Relaxed structures: CsNa2RhCl6

In CsNa2RhCl6 at 6 GPa, every Na atom was replaced by Li, K, Cu or Au. Each began in the structure of CsNa2RhCl6, and the atoms and the lattice relaxed at 6 GPa within its symmetry.

CsNa2RhCl6 (R-3), at 6 GPa, relaxed in HSE06:
{"group": "R-3", "cell": {"a": 6.249, "c": 20.939}, "sites": [["Cl", "18f", 0.019, 0.6197, 0.0989], ["Cs", "3a", 0, 0, 0], ["Na", "6c", 0, 0, 0.1568], ["Rh", "3b", 0, 0, 0.5]]}

CsLi2RhCl6 (R-3), at 6 GPa, relaxed in HSE06:
{"group": "R-3", "cell": {"a": 5.906, "c": 22.256}, "sites": [["Cl", "18f", 0.0068, 0.6452, 0.106], ["Cs", "3a", 0, 0, 0], ["Li", "6c", 0, 0, 0.1645], ["Rh", "3b", 0, 0, 0.5]]}

CsLi2RhCl6 (R-3), at 6 GPa, relaxed in PBEsol:
{"group": "R-3", "cell": {"a": 5.82, "c": 22.086}, "sites": [["Cl", "18f", 0.0039, 0.6424, 0.1052], ["Cs", "3a", 0, 0, 0], ["Li", "6c", 0, 0, 0.1629], ["Rh", "3b", 0, 0, 0.5]]}

CsLi2RhCl6 (R-3), at 6 GPa, relaxed in r2SCAN:
{"group": "R-3", "cell": {"a": 5.893, "c": 22.386}, "sites": [["Cl", "18f", 0.005, 0.6445, 0.1058], ["Cs", "3a", 0, 0, 0], ["Li", "6c", 0, 0, 0.1639], ["Rh", "3b", 0, 0, 0.5]]}

CsK2RhCl6 (R-3), at 6 GPa, relaxed in HSE06:
{"group": "R-3", "cell": {"a": 6.488, "c": 20.585}, "sites": [["Cl", "18f", 0.0283, 0.5875, 0.0925], ["Cs", "3a", 0, 0, 0], ["K", "6c", 0, 0, 0.1496], ["Rh", "3b", 0, 0, 0.5]]}

CsK2RhCl6 (R-3), at 6 GPa, relaxed in PBEsol:
{"group": "R-3", "cell": {"a": 6.27, "c": 20.64}, "sites": [["Cl", "18f", 0.0183, 0.5644, 0.0914], ["Cs", "3a", 0, 0, 0], ["K", "6c", 0, 0, 0.1453], ["Rh", "3b", 0, 0, 0.5]]}

CsK2RhCl6 (R-3), at 6 GPa, relaxed in r2SCAN:
{"group": "R-3", "cell": {"a": 6.381, "c": 20.802}, "sites": [["Cl", "18f", 0.0191, 0.5676, 0.092], ["Cs", "3a", 0, 0, 0], ["K", "6c", 0, 0, 0.1457], ["Rh", "3b", 0, 0, 0.5]]}

CsCu2RhCl6 (R-3), at 6 GPa, relaxed in HSE06:
{"group": "R-3", "cell": {"a": 6.002, "c": 21.909}, "sites": [["Cl", "18f", 0.009, 0.3709, 0.1049], ["Cs", "3a", 0, 0, 0], ["Cu", "6c", 0, 0, 0.1542], ["Rh", "3b", 0, 0, 0.5]]}

CsCu2RhCl6 (R-3), at 6 GPa, relaxed in PBEsol:
{"group": "R-3", "cell": {"a": 5.867, "c": 21.984}, "sites": [["Cl", "18f", 0.0004, 0.6354, 0.1056], ["Cs", "3a", 0, 0, 0], ["Cu", "6c", 0, 0, 0.1469], ["Rh", "3b", 0, 0, 0.5]]}

CsCu2RhCl6 (R-3), at 6 GPa, relaxed in r2SCAN:
{"group": "R-3", "cell": {"a": 5.937, "c": 22.288}, "sites": [["Cl", "18f", 0.0027, 0.3652, 0.1056], ["Cs", "3a", 0, 0, 0], ["Cu", "6c", 0, 0, 0.1493], ["Rh", "3b", 0, 0, 0.5]]}

CsAu2RhCl6 (R-3), at 6 GPa, relaxed in HSE06:
{"group": "R-3", "cell": {"a": 6.979, "c": 16.904}, "sites": [["Au", "6c", 0, 0, 0.2268], ["Cl", "18f", 0.0427, 0.7556, 0.4215], ["Cs", "3a", 0, 0, 0], ["Rh", "3b", 0, 0, 0.5]]}

CsAu2RhCl6 (R-3), at 6 GPa, relaxed in PBEsol:
{"group": "R-3", "cell": {"a": 6.924, "c": 16.359}, "sites": [["Au", "6c", 0, 0, 0.2264], ["Cl", "18f", 0.043, 0.6234, 0.0875], ["Cs", "3a", 0, 0, 0], ["Rh", "3b", 0, 0, 0.5]]}

CsAu2RhCl6 (R-3), at 6 GPa, relaxed in r2SCAN:
{"group": "R-3", "cell": {"a": 7.003, "c": 16.616}, "sites": [["Au", "6c", 0, 0, 0.2274], ["Cl", "18f", 0.044, 0.4213, 0.0875], ["Cs", "3a", 0, 0, 0], ["Rh", "3b", 0, 0, 0.5]]}
